Crystal record: Ni3Cd2Sn2 (C2/m)

The starting structure is that of Ni3Sn4 (C2/m), with half of the Sn replaced by Cd in one ordered arrangement.

We optimised the atoms and lattice with plane-wave PBE, keeping the symmetry. For comparison we relaxed it with the machine-learned potential MACE-MPA-0.

Computing times, on virtual CPUs of a shared Intel Xeon (Granite Rapids) server
Method | k-points | One run
PBE | 10×10×8 | 1.9 min on 4 CPUs
r2SCAN | 10×10×8 | 2.2 min on 2 CPUs
MACE-MPA-0 | n/a | under 1 s on 1 CPU
One run is the wall time to compute the 7-atom cell from scratch, at fixed geometry with those k-points, plus any analysis of its bands, orbitals and charges, which differs between methods.

The density of states is a broadened average over interpolated bands, and can be 20% or more from the value at the Fermi level itself. The properties listed below are for a state with no moment on Ni.

Monoclinic, C2/m (No. 12), with a = 12.243 Å, b = 4.226 Å, c = 5.120 Å, β = 106.4°
Ni 2a (0, 0, 0), 4i (0.2167, 0, 0.331)
Cd 4i (0.5745, 0, 0.297)
Sn 4i (0.1659, 0, 0.793)

Property | PBE | MACE-MPA-0
Formation energy (eV/atom) | −0.066 | −0.068
Volume per atom (Å³) | 18.15 | 18.21
Bulk modulus (GPa) | n/a | 82
Density of states at E_F (states/eV per atom) | 0.58 | n/a

It has no band gap in PBE.

At 0 K, MACE-MPA-0 finds no imaginary vibration in a supercell of 56 atoms.